Relaxed structures: Co3S4

Biaxial strain was applied to Co3S4 in the (110) plane. Positive strain is tensile. The atoms and the rest of the lattice relaxed, so that the only stress is the imposed one.

Co3S4 (Fd-3m), -1.5% biaxial strain in the (110) plane, relaxed in PBE (VASP):
{"group": "Imma", "cell": {"a": 6.469, "b": 6.669, "c": 9.148}, "sites": [["Co", "4a", 0, 0, 0], ["Co", "4c", 0.25, 0.25, 0.25], ["Co", "4e", 0, 0.25, 0.6285], ["S", "8h", 0, 0.0159, 0.2448], ["S", "8i", 0.2335, 0.25, 0.0051]]}

Co3S4 (Fd-3m), -0.75% biaxial strain in the (110) plane, relaxed in PBE (VASP):
{"group": "Imma", "cell": {"a": 6.519, "b": 6.617, "c": 9.218}, "sites": [["Co", "4a", 0, 0, 0], ["Co", "4c", 0.25, 0.25, 0.25], ["Co", "4e", 0, 0.25, 0.6266], ["S", "8h", 0, 0.0151, 0.2438], ["S", "8i", 0.2346, 0.25, 0.0062]]}

Co3S4 (Fd-3m), +0.75% biaxial strain in the (110) plane, relaxed in PBE (VASP):
{"group": "Imma", "cell": {"a": 6.52, "b": 6.617, "c": 9.357}, "sites": [["Co", "4a", 0, 0, 0], ["Co", "4c", 0.25, 0.25, 0.25], ["Co", "4e", 0, 0.25, 0.6265], ["S", "8h", 0, 0.0136, 0.2418], ["S", "8i", 0.2361, 0.25, 0.0081]]}

Co3S4 (Fd-3m), +1.5% biaxial strain in the (110) plane, relaxed in PBE (VASP):
{"group": "Imma", "cell": {"a": 6.474, "b": 6.666, "c": 9.427}, "sites": [["Co", "4a", 0, 0, 0], ["Co", "4c", 0.25, 0.25, 0.25], ["Co", "4e", 0, 0.25, 0.6278], ["S", "8h", 0, 0.0129, 0.2408], ["S", "8i", 0.2365, 0.25, 0.0089]]}

Co3S4 (Fd-3m), +1.5% biaxial strain in the (110) plane, other dimensions held, relaxed in PBE (VASP):
{"group": "C2/c", "cell": {"a": 9.358, "b": 9.427, "c": 6.568, "beta": 134.57}, "sites": [["Co", "4a", 0, 0, 0], ["Co", "4c", 0.25, 0.25, 0], ["Co", "4e", 0, 0.3765, 0.25], ["S", "8f", 0, 0.2417, 0.5144], ["S", "8f", 0.2358, 0.0084, 0.9858]]}
